Crystal record: Ti2GeO (Cmmm)

Ti2GeO was built from Ti2SnO (Cmmm; itself made from ZrTi2O by substitution) by replacing Sn by Ge.

The geometry is from PBEsol (VASP, 520 eV cutoff) under symmetry constraints. Values from the machine-learned potential MACE-MPA-0 follow a separate relaxation.

Computing times, on virtual CPUs of a shared server
Method | k-points | One run
PBEsol (VASP) | 9×9×13 | 2 min on 1 CPU
TPSS (VASP) | 9×9×13 | 10 min on 1 CPU
MACE-MPA-0 | n/a | under 1 s on 1 CPU
One run is the wall time to compute the 4-atom cell from scratch, at fixed geometry with those k-points, plus any analysis of its bands, orbitals and charges, which differs between methods.

A machine-learned potential finds that this structure, once disturbed, distorts and gains at least 177 meV per atom. The density of states is a broadened average over interpolated bands, and can be 20% or more from the value at the Fermi level itself. The Fermi velocity is from interpolated bands, which at times puts it 10 to 20% too low.

data_Ti2GeO
_symmetry_space_group_name_H-M 'Cmmm'
_symmetry_Int_Tables_number 65
_cell_length_a 5.458
_cell_length_b 7.313
_cell_length_c 2.814
_cell_angle_alpha 90
_cell_angle_beta 90
_cell_angle_gamma 90
loop_
_atom_site_label
_atom_site_fract_x
_atom_site_fract_y
_atom_site_fract_z
O1 0 0.5 0
Ti1 0 0.3093 0.5
Ge1 0 0 0

Method | Formation energy (eV/atom) | Volume per atom (Å³) | Density of states at E_F (states/eV per atom) | Mean Fermi velocity (10⁵ m/s)
PBEsol | −1.344 | 14.04 | 0.36 | 3.5
MACE-MPA-0 | −1.201 | 15.17 | n/a | n/a

It has no band gap in PBEsol, and the states at the Fermi level are mainly Ti d.

At 0 K, MACE-MPA-0 finds it unstable against strain.